Relaxed structures: Ti2Ga

Films of Ti2Ga with (10-10) faces were cut to different thicknesses. Each has the bulk's composition, and bare surfaces. The in-plane lattice was held at the bulk's, and all atoms relaxed.

The (10-10) surface of Ti2Ga (P63/mmc), 3.9 Å film, relaxed in PBEsol (Quantum ESPRESSO):
6
Lattice="4.4748 0 0 0 5.3856 0 0 0 15.5823" pbc="T T F"
Ga 0 1.346 6.546
Ti 0 4.039 6.506
Ti 2.237 0 7.791
Ti 2.237 2.693 7.791
Ga 0 4.039 9.037
Ti 0 1.346 9.077

The (10-10) surface of Ti2Ga (P63/mmc), 7.7 Å film, relaxed in PBEsol (Quantum ESPRESSO):
12
Lattice="4.4748 0 0 0 5.3856 0 0 0 19.4558" pbc="T T F"
Ga 0 1.346 6.524
Ti 0 4.039 6.498
Ti 2.237 2.74 7.781
Ti 2.237 5.338 7.781
Ti 0 1.346 9.069
Ga 0 4.039 9.07
Ga 2.237 1.346 10.386
Ti 2.237 4.039 10.387
Ti 0 0.048 11.674
Ti 0 2.645 11.674
Ga 2.237 4.039 12.932
Ti 2.237 1.346 12.958

The (10-10) surface of Ti2Ga (P63/mmc), 11.6 Å film, relaxed in PBEsol (Quantum ESPRESSO):
18
Lattice="4.4748 0 0 0 5.3856 0 0 0 23.3292" pbc="T T F"
Ga 0 1.346 6.522
Ti 0 4.039 6.484
Ti 2.237 2.736 7.779
Ti 2.237 5.342 7.779
Ti 0 1.346 9.072
Ga 0 4.039 9.065
Ga 2.237 1.346 10.377
Ti 2.237 4.039 10.378
Ti 0 0 11.665
Ti 0 2.693 11.665
Ti 2.237 1.346 12.951
Ga 2.237 4.039 12.953
Ga 0 1.346 14.264
Ti 0 4.039 14.258
Ti 2.237 0.043 15.551
Ti 2.237 2.649 15.551
Ti 0 1.346 16.846
Ga 0 4.039 16.807

The (10-10) surface of Ti2Ga (P63/mmc), 15.5 Å film, relaxed in PBEsol (Quantum ESPRESSO):
24
Lattice="4.4748 0 0 0 5.3856 0 0 0 27.2027" pbc="T T F"
Ga 0 1.346 6.517
Ti 0 4.039 6.483
Ti 2.237 2.74 7.782
Ti 2.237 5.338 7.782
Ti 0 1.346 9.066
Ga 0 4.039 9.065
Ga 2.237 1.346 10.38
Ti 2.237 4.039 10.378
Ti 0 0.012 11.664
Ti 0 2.681 11.664
Ti 2.237 1.346 12.957
Ga 2.237 4.039 12.957
Ga 0 1.346 14.245
Ti 0 4.039 14.245
Ti 2.237 2.705 15.539
Ti 2.237 5.374 15.539
Ti 0 1.346 16.825
Ga 0 4.039 16.823
Ga 2.237 1.346 18.138
Ti 2.237 4.039 18.136
Ti 0 0.047 19.421
Ti 0 2.646 19.421
Ti 2.237 1.346 20.72
Ga 2.237 4.039 20.686
